Li2GaAlGe2 (F-43m)

Li2GaAlGe2 was derived from Li2GaAlGe2 (R3m; itself made from LiAlGe by substitution) by rearranging the Al and Ga atoms into a pattern of space group F-43m.

Method
PBE: plane-wave DFT (GPAW), gave the structure
PET-OMat-S: machine-learned potential, relaxed for itself
r2SCAN: meta-GGA DFT (VASP), at the PBE geometry

Computing times, on virtual CPUs of a shared server
Method | k-points | One run
PBE (GPAW) | 3×3×3 | 96 s on 2 CPUs
r2SCAN (VASP) | 3×3×3 | not given
PET-OMat-S | n/a | under 1 s on 1 CPU
One run is the wall time to compute the 24-atom cell from scratch, at fixed geometry with those k-points, plus any analysis of its bands, orbitals and charges, which differs between methods.

Structure
The crystal is cubic, F-43m (No. 216), with a = 12.081 Å. Its sites are Li 16e (0.1239, 0.1239, 0.3761), 16e (0.1259, 0.1259, 0.8741); Al 16e (0.1251, 0.1251, 0.1251); Ga 16e (0.1249, 0.1249, 0.6249); Ge 4c (1/4, 1/4, 1/4), 24f (0, 0, 0.2484), 4d (1/4, 1/4, 3/4).

Stability
At 0 K, PET-OMat-S finds no imaginary vibration at the zone centre.

Properties
Property | PBE | PET-OMat-S | r2SCAN
Band gap (eV) | 0.00 | n/a | 0.21
Formation energy (eV/atom) | −0.270 | −0.290 | n/a
Volume per atom (Å³) | 18.37 | 18.25 | n/a
Bulk modulus (GPa) | n/a | 61 | n/a

It has no band gap in PBE.